Relaxed structures: Ir3Ni

One point defect at a time was put into Ir3Ni: Ni vacancy; Ir vacancy (next to 12 Ir); Ni-on-Ir antisite (next to 12 Ir). The perfect cell has 32 atoms. Its lattice was held, and the atoms relaxed.

Ir3Ni (P4/mmm), relaxed in r2SCAN:
{"group": "P4/mmm", "cell": {"a": 2.704, "c": 7.276}, "sites": [["Ir", "1b", 0, 0, 0.5], ["Ir", "2h", 0.5, 0.5, 0.2381], ["Ni", "1a", 0, 0, 0]]}

A neutral Ni vacancy in Ir3Ni (P4/mmm), 32-atom cell, relaxed in r2SCAN:
{"group": "I4/mmm", "cell": {"a": 7.649, "c": 14.553}, "sites": [["Ir", "4d", 0, 0.5, 0.25], ["Ir", "4e", 0, 0, 0.2488], ["Ir", "8f", 0.25, 0.25, 0.25], ["Ir", "16n", 0, 0.2481, 0.1177], ["Ir", "16n", 0, 0.2504, 0.3806], ["Ni", "2b", 0, 0, 0.5], ["Ni", "4c", 0, 0.5, 0], ["Ni", "8h", 0.2484, 0.2484, 0]]}

A neutral Ni vacancy in Ir3Ni (P4/mmm), 32-atom cell, relaxed in PBEsol:
{"group": "I4/mmm", "cell": {"a": 7.616, "c": 14.534}, "sites": [["Ir", "4d", 0, 0.5, 0.25], ["Ir", "4e", 0, 0, 0.2488], ["Ir", "8f", 0.25, 0.25, 0.25], ["Ir", "16n", 0, 0.248, 0.1179], ["Ir", "16n", 0, 0.2504, 0.3802], ["Ni", "2b", 0, 0, 0.5], ["Ni", "4c", 0, 0.5, 0], ["Ni", "8h", 0.2493, 0.2493, 0]]}

A neutral Ir vacancy (next to 12 Ir) in Ir3Ni (P4/mmm), 32-atom cell, relaxed in r2SCAN:
{"group": "I4/mmm", "cell": {"a": 7.649, "c": 14.553}, "sites": [["Ir", "2b", 0, 0, 0.5], ["Ir", "4c", 0, 0.5, 0], ["Ir", "8h", 0.2482, 0.2482, 0], ["Ir", "16n", 0, 0.2458, 0.1283], ["Ir", "16n", 0, 0.25, 0.3681], ["Ni", "4d", 0, 0.5, 0.25], ["Ni", "4e", 0, 0, 0.2491], ["Ni", "8f", 0.25, 0.25, 0.25]]}

A neutral Ir vacancy (next to 12 Ir) in Ir3Ni (P4/mmm), 32-atom cell, relaxed in PBEsol:
{"group": "I4/mmm", "cell": {"a": 7.616, "c": 14.534}, "sites": [["Ir", "2b", 0, 0, 0.5], ["Ir", "4c", 0, 0.5, 0], ["Ir", "8h", 0.2481, 0.2481, 0], ["Ir", "16n", 0, 0.2459, 0.128], ["Ir", "16n", 0, 0.2501, 0.3687], ["Ni", "4d", 0, 0.5, 0.25], ["Ni", "4e", 0, 0, 0.2492], ["Ni", "8f", 0.25, 0.25, 0.25]]}

A neutral Ni-on-Ir antisite (next to 12 Ir) in Ir3Ni (P4/mmm), 32-atom cell, relaxed in r2SCAN:
{"group": "I4/mmm", "cell": {"a": 7.649, "c": 14.553}, "sites": [["Ir", "2b", 0, 0, 0.5], ["Ir", "4c", 0, 0.5, 0], ["Ir", "8h", 0.2496, 0.2496, 0], ["Ir", "16n", 0, 0.2481, 0.1295], ["Ir", "16n", 0, 0.2503, 0.3684], ["Ni", "2a", 0, 0, 0], ["Ni", "4d", 0, 0.5, 0.25], ["Ni", "4e", 0, 0, 0.2497], ["Ni", "8f", 0.25, 0.25, 0.25]]}

A neutral Ni-on-Ir antisite (next to 12 Ir) in Ir3Ni (P4/mmm), 32-atom cell, relaxed in PBEsol:
{"group": "I4/mmm", "cell": {"a": 7.616, "c": 14.534}, "sites": [["Ir", "2b", 0, 0, 0.5], ["Ir", "4c", 0, 0.5, 0], ["Ir", "8h", 0.2496, 0.2496, 0], ["Ir", "16n", 0, 0.2481, 0.1292], ["Ir", "16n", 0, 0.2503, 0.3689], ["Ni", "2a", 0, 0, 0], ["Ni", "4d", 0, 0.5, 0.25], ["Ni", "4e", 0, 0, 0.2497], ["Ni", "8f", 0.25, 0.25, 0.25]]}
